Hexagonal SnBeSe2 from first principles

This crystal was modelled from SnZnS2 (P63mc; itself made from InSe by substitution) by replacing S by Se, then replacing Zn by Mg, then replacing Mg by Be.

Our DFT code relaxed the cell in r2SCAN+rVV10, with our DFT code's soft PAW datasets, plane waves to 500 eV, Gaussian smearing of 0.1 eV. That geometry also served for the hybrid HSE06 (VASP). A copy was also relaxed with rVV10 (VASP) and LDA (our DFT code).

Computing times, on virtual CPUs of a shared AMD EPYC server
Method | k-points | One run
r2SCAN+rVV10 (our DFT code) | 11×11×3 | 46 s on 1 CPU
r2SCAN+rVV10 (VASP) | 11×11×3 | not given
rVV10 (VASP) | 11×11×3 | not given
LDA (our DFT code) | 11×11×3 | 22 s on 1 CPU
r2SCAN (VASP) | 11×11×3 | not given
HSE06 (VASP) | 6×6×2 | not given
One run is the wall time to compute the 8-atom cell from scratch, at fixed geometry with those k-points, plus any analysis of its bands, orbitals and charges, which differs between methods.

The density of states is a broadened average over interpolated bands, and can be 20% or more from the value at the Fermi level itself.

data_SnBeSe2
_symmetry_space_group_name_H-M 'P63mc'
_symmetry_Int_Tables_number 186
_cell_length_a 3.745
_cell_length_b 3.745
_cell_length_c 15.464
_cell_angle_alpha 90
_cell_angle_beta 90
_cell_angle_gamma 120
loop_
_atom_site_label
_atom_site_fract_x
_atom_site_fract_y
_atom_site_fract_z
Se1 0.6667 0.3333 0.0607
Se2 0.6667 0.3333 0.3679
Be1 0.3333 0.6667 0.4048
Sn1 0.3333 0.6667 0.1666

Property | Method and value
Band gap (eV) | r2SCAN+rVV10 gives 0.21, HSE06 gives 0.47, rVV10 gives 0.00, LDA gives 0.00
Formation energy (eV/atom) | r2SCAN+rVV10 gives −0.549, rVV10 gives −0.463, LDA gives −0.467
Volume per atom (Å³) | r2SCAN+rVV10 gives 23.47, rVV10 gives 24.33, LDA gives 21.95
Density of states at E_F (states/eV per atom) | rVV10 gives 0.04, LDA gives 0.08
Highest phonon at Γ (cm⁻¹) | r2SCAN+rVV10 gives 485, rVV10 gives 434, LDA gives 483

At 0 K, r2SCAN+rVV10 finds no imaginary vibration at the zone centre.